Tetragonal LaRhPdSbAs from first principles

The starting structure is a calculated one from the Open Quantum Materials Database.

r2SCAN: meta-GGA DFT (our DFT code), gave the structure
HSE06: hybrid DFT (our DFT code), at the r2SCAN geometry
PBEsol: plane-wave DFT (our DFT code), relaxed for itself
SevenNet-0: machine-learned potential, relaxed for itself

Computing times, on virtual CPUs of a shared AMD EPYC server
Method | k-points | One run
r2SCAN (our DFT code) | 7×7×3 | 57 s on 1 CPU
r2SCAN (VASP) | 7×7×3 | not given
PBEsol (our DFT code) | 7×7×3 | 28 s on 1 CPU
r2SCAN+SOC (our DFT code) | 7×7×3 | 71 s on 2 CPUs
TASK (VASP) | 7×7×3 | not given
HSE06 (our DFT code) | 7×7×3 | 2.4 min on 6 CPUs
HSE12 (our DFT code) | 7×7×3 | 85 s on 6 CPUs
SevenNet-0 | n/a | under 1 s on 1 CPU
One run is the wall time to compute the 10-atom cell from scratch, at fixed geometry with those k-points, plus any analysis of its bands, orbitals and charges, which differs between methods.

HSE06 tends to make a metal's bands too wide and its moments too large, so a GGA is often nearer to measurement. The density of states is a broadened average over interpolated bands, and can be 20% or more from the value at the Fermi level itself.

{"space_group": "P4/nmm (No. 129, origin choice 1)", "abc_angstrom": [4.523, 4.523, 10.126], "angles": [90, 90, 90], "sites": [["As", "2b", 0, 0, 0.5], ["Rh", "2c", 0, 0.5, 0.4023], ["Pd", "2a", 0, 0, 0], ["Sb", "2c", 0, 0.5, 0.1437], ["La", "2c", 0.5, 0, 0.2666]]}

At 0 K, PBEsol finds no imaginary vibration at the zone centre.

Formation energy (eV/atom): r2SCAN gives −1.076, PBEsol gives −1.001, SevenNet-0 gives −0.967
Volume per atom (Å³): r2SCAN gives 20.71, PBEsol gives 20.13, SevenNet-0 gives 21.18
Bulk modulus (GPa): PBEsol gives 127, SevenNet-0 gives 113
Density of states at E_F (states/eV per atom): r2SCAN gives 0.41, HSE06 gives 0.30, PBEsol gives 0.44
Shear modulus (GPa): PBEsol gives 41, SevenNet-0 gives 22
Debye temperature from elasticity (K): PBEsol gives 264, SevenNet-0 gives 196
Highest phonon at Γ (cm⁻¹): PBEsol gives 262, SevenNet-0 gives 197

It has no band gap in r2SCAN. It has none in HSE06 or HSE12 either.